Ag4MnAuO5 (Cmcm)

The starting structure is that of Na4AuCoO5 (Cmcm), with Co replaced by Mn, and Na replaced by Ag.

Method
VASP relaxed the atoms and the lattice in PBE+U, with PBE PAW potentials (O, Mn_pv, Ag, Au), a 520 eV cutoff, Gaussian smearing of 0.05 eV, U = 3.9 eV on Mn d and 4×4×2 k-points along the computed cell's own vectors. r2SCAN was run once at that geometry, with no U, from the same starting spins. The spins are collinear and spin–orbit coupling is left out, so no moment has an orbital part. An atom's moment is the part within a sphere round it, so the atoms' moments needn't add up to the cell's. In a test, such moments on V to Ni lay typically 0.2 to 0.4 μB from measured ordered moments. In a test, a search of spin orders like the one below ended with antiparallel spins for three in four known antiferromagnets, and with parallel ones for seven in eight ferromagnets.

Computing times, on virtual CPUs of a shared Intel Xeon server
Method | k-points | Work | Runs | Total CPU time
PBE+U (VASP) | 4×4×2 | 1 cell of 22 atoms, relaxed | 5 | 1.7 h
r2SCAN (VASP) | 4×4×2 | 1 cell of 22 atoms, fixed geometry | 1 | 61 min
A total includes any relaxation, mostly from another method's geometry, and further runs for band edges, spin states, other properties or references, whose cells and meshes can differ.

A machine-learned potential finds that the relaxed structure, once disturbed, distorts and gains about 25 meV per atom or more. The atoms moved far, or the cell changed much in shape, as it relaxed. So its bonds may not be those of the starting structure. The PBE+U formation energy is against the pure elements, each relaxed by the same method but with no U on Mn. It includes the fitted corrections of Wang et al. (2021) that the Materials Project uses: −0.687 eV for each O and −1.668 eV for each Mn. In a test on known compounds, such values lay typically 0.05 eV per atom from measured enthalpies, and over 0.18 in one case of ten. It doesn't show whether the crystal is stable against other compounds.

Structure
The crystal is orthorhombic (Cmcm). Its 22-atom cell in extended XYZ format, in Å:
22
Lattice="5.3121 -2.9526 0 5.3121 2.9526 0 0 0 10.4096" pbc="T T T"
O 3.991 -1.871 6.378
O 6.634 -1.871 9.236
O 3.991 1.871 4.031
O 3.991 1.871 1.174
O 5.312 -0.519 2.602
O 5.312 0.519 7.807
O 6.634 1.871 4.031
O 6.634 -1.871 6.378
O 6.634 1.871 1.174
O 3.991 -1.871 9.236
Mn 5.312 1.535 2.602
Mn 5.312 -1.535 7.807
Ag 7.366 -1.082 2.602
Ag 3.258 -1.082 2.602
Ag 6.775 0 0
Ag 6.775 0 5.205
Ag 3.85 0 0
Ag 3.258 1.082 7.807
Ag 3.85 0 5.205
Ag 7.366 1.082 7.807
Au 0 0 0
Au 0 0 5.205

Spin moments in μB, in the same order of atoms:
PBE+U: 0.05 0.05 −0.05 −0.05 0.05 −0.05 −0.05 0.05 −0.05 0.05 3.85 −3.85 0.01 0.01 0.00 0.00 0.00 −0.01 0.00 −0.01 0.00 0.00
r2SCAN: 0.02 0.02 −0.02 −0.02 0.10 −0.10 −0.02 0.02 −0.02 0.02 3.65 −3.65 0.02 0.02 0.00 0.00 0.00 −0.02 0.00 −0.02 0.00 0.00

Results
Property | Method and value
Net spin moment of the 22-atom cell | PBE+U gives 0.00 μB, r2SCAN gives 0.00 μB
Formation energy | PBE+U gives −0.662 eV/atom
Volume | PBE+U gives 14.84 Å³ per atom

In PBE+U the state given has antiparallel spins that cancel, and a gap at the computed k-points. Its spins started with sizes of 5 μB on Mn. The crystal was first relaxed from a start with parallel spins, and one other pattern of signs was then tried at that geometry. That lay 4 meV per atom of Mn below the first state, so it was relaxed in its turn and is the one given. The first had parallel spins, with a net moment of 8.00 μB for this cell. So small a difference leaves the true order open. The relaxation kept the symmetry of the atoms and their starting spins. Any distortions of under 0.02 Å were then averaged out.